Trigonal Cu2SbFe3O8 from first principles

The starting structure is that of Li2V3SbO8 (R-3m), with V replaced by Fe, and Li replaced by Cu.

VASP relaxed the atoms and the lattice in PBE+U, with PBE PAW potentials (O, Fe_pv, Cu, Sb), a 520 eV cutoff, Gaussian smearing of 0.05 eV, U = 5.3 eV on Fe d and 5×5×5 k-points along the computed cell's own vectors. r2SCAN was run once at that geometry, with no U, from the same starting spins. The spins are collinear and spin–orbit coupling is left out, so no moment has an orbital part. An atom's moment is the part within a sphere round it, so the atoms' moments needn't add up to the cell's. In a test, such moments on V to Ni lay typically 0.2 to 0.4 μB from measured ordered moments. In a test, a search of spin orders like the one below ended with antiparallel spins for three in four known antiferromagnets, and with parallel ones for seven in eight ferromagnets.

Computing times, on virtual CPUs of a shared server
Method | k-points | Work | Runs | Total CPU time
PBE+U (VASP) | 5×5×5 | 1 cell of 28 atoms, relaxed | 8 | 10 h
r2SCAN (VASP) | 5×5×5 | 1 cell of 28 atoms, fixed geometry | 1 | 2.8 h
A total includes any relaxation, mostly from another method's geometry, and further runs for band edges, spin states, other properties or references, whose cells and meshes can differ.

In a metal, r2SCAN tends to overstate moments. The PBE+U formation energy is against the pure elements, each relaxed by the same method but with no U on Fe. It includes the fitted corrections of Wang et al. (2021) that the Materials Project uses: −0.687 eV for each O and −2.256 eV for each Fe. In a test on known compounds, such values lay typically 0.05 eV per atom from measured enthalpies, and over 0.18 in one case of ten. It doesn't show whether the crystal is stable against other compounds.

Property | Method and value
Net spin moment of the 28-atom cell | PBE+U gives 0.00 μB, r2SCAN gives 0.00 μB
Formation energy | PBE+U gives −1.463 eV/atom
Volume | PBE+U gives 11.66 Å³ per atom

In PBE+U the state given has antiparallel spins that cancel, and no gap or one of under 0.1 eV. Its spins started with sizes of 5 μB on Fe. The cell was doubled to hold this order. The crystal was first relaxed from a start with parallel spins, and two other patterns of signs were then tried at that geometry. The lower lay 8 meV per atom of Fe below the first state, so it was relaxed in its turn and is the one given. The first had parallel spins, with a net moment of 30.00 μB for this cell. So small a difference leaves the true order open. The relaxation kept the symmetry of the atoms and their starting spins. Any distortions of under 0.02 Å were then averaged out.

The crystal is trigonal (R-3m). Its 28-atom cell in extended XYZ format, in Å:
28
Lattice="-6.0872 0 0 -3.0436 5.2717 0 0 -3.5145 -10.1764" pbc="T T T"
O -3.044 -1.757 -9.158
O -3.044 1.757 -6.107
O -4.419 0.963 -1.258
O -1.668 0.963 -1.258
O -3.044 3.345 -1.258
O -3.044 0.169 -3.83
O -4.419 2.551 -3.83
O -7.756 2.551 -3.83
O -6.087 0 -4.07
O -6.087 3.514 -1.019
O -1.375 -0.794 -6.346
O -4.712 -0.794 -6.346
O -6.087 1.588 -6.346
O -6.087 -1.588 -8.918
O -7.462 0.794 -8.918
O -4.712 0.794 -8.918
Fe 0 -1.757 -5.088
Fe -1.522 0.879 -5.088
Fe -4.565 0.879 -5.088
Fe -3.044 0 0
Fe -4.565 2.636 0
Fe -1.522 2.636 0
Cu -3.044 -1.757 -7.155
Cu -3.044 1.757 -8.109
Cu -6.087 0 -2.067
Cu -6.087 3.514 -3.021
Sb -3.044 1.757 -2.544
Sb -6.087 0 -7.632

Spin moments in μB, in the same order of atoms:
PBE+U: −0.26 0.26 −0.14 −0.14 −0.14 0.14 0.14 0.14 0.26 −0.26 0.14 0.14 0.14 −0.14 −0.14 −0.14 4.23 4.23 4.23 −4.23 −4.23 −4.23 0.04 −0.04 −0.04 0.04 0.00 0.00
r2SCAN: −0.32 0.32 −0.16 −0.16 −0.16 0.16 0.16 0.16 0.32 −0.32 0.16 0.16 0.16 −0.16 −0.16 −0.16 4.05 4.05 4.05 −4.05 −4.05 −4.05 0.06 −0.06 −0.06 0.06 0.00 0.00